Crystal record: Zn2Sn (Fm-3m)

This crystal was modelled from Mg2Si (Fm-3m) by replacing Mg by Zn, then replacing Si by Sn.

How was it computed?
The geometry is from r2SCAN (our DFT code, 500 eV cutoff) under symmetry constraints. Values from the hybrid HSE06 (our DFT code) and PBEsol (GPAW) follow a separate relaxation.

Computing times, on virtual CPUs of a shared AMD EPYC server
Method | k-points | One run
r2SCAN (our DFT code) | 11×11×11 | 21 s on 1 CPU
r2SCAN (GPAW) | 11×11×11 | not given
PBEsol (GPAW) | 11×11×11 | not given
MS-B86bl (VASP) | 11×11×11 | not given
r2SCAN (our DFT code, second run) | 11×11×11 | 12 s on 1 CPU
HSE06 (our DFT code) | 9×9×9 | 42 s on 4 CPUs
RPA@r2SCAN (VASP) | n/a | not given
One run is the wall time to compute the 3-atom cell from scratch, at fixed geometry with those k-points, plus any analysis of its bands, orbitals and charges, which differs between methods. The RPA's time for a cell covers about twenty starts of its program, on the primitive cell and several k-meshes, which count as one run.

A machine-learned potential finds that this structure, once disturbed, distorts and gains at least 59 meV per atom. HSE06 tends to make a metal's bands too wide and its moments too large, so a GGA is often nearer to measurement. The density of states is a broadened average over interpolated bands, and can be 20% or more from the value at the Fermi level itself.

Where are the atoms?
data_Zn2Sn
_symmetry_space_group_name_H-M 'Fm-3m'
_symmetry_Int_Tables_number 225
_cell_length_a 6.355
_cell_length_b 6.355
_cell_length_c 6.355
_cell_angle_alpha 90
_cell_angle_beta 90
_cell_angle_gamma 90
loop_
_atom_site_label
_atom_site_fract_x
_atom_site_fract_y
_atom_site_fract_z
Zn1 0.25 0.25 0.25
Sn1 0 0 0

What does the calculation predict?
Property | r2SCAN | HSE06 | PBEsol
Formation energy (eV/atom) | 0.160 | 0.127 | 0.157
Volume per atom (Å³) | 21.39 | 21.97 | 20.94
Bulk modulus (GPa) | n/a | 53 | n/a
Density of states at E_F (states/eV per atom) | 0.24 | 0.21 | 0.27
Shear modulus (GPa) | n/a | 9 | n/a
Debye temperature from elasticity (K) | n/a | 146 | n/a

It has no band gap in r2SCAN, and the states at the Fermi level are mainly Sn p and Zn s. It has none in HSE06 either. Local-orbital WC in the program SIESTA disagrees on the formation energy, giving 0.298 eV/atom.

What is known of its stability?
At 0 K, r2SCAN finds no imaginary vibration at the zone centre, though PBEsol finds almost no stiffness against one strain. In r2SCAN it is unstable against its elements. The RPA's numerical error is about 5 meV per atom in a crystal with a clear gap and 15 in one without, or at times three times that, so it doesn't resolve smaller differences. In RPA@r2SCAN (VASP), at the r2SCAN geometry, this crystal's formation energy from the elements is 0.104 eV/atom.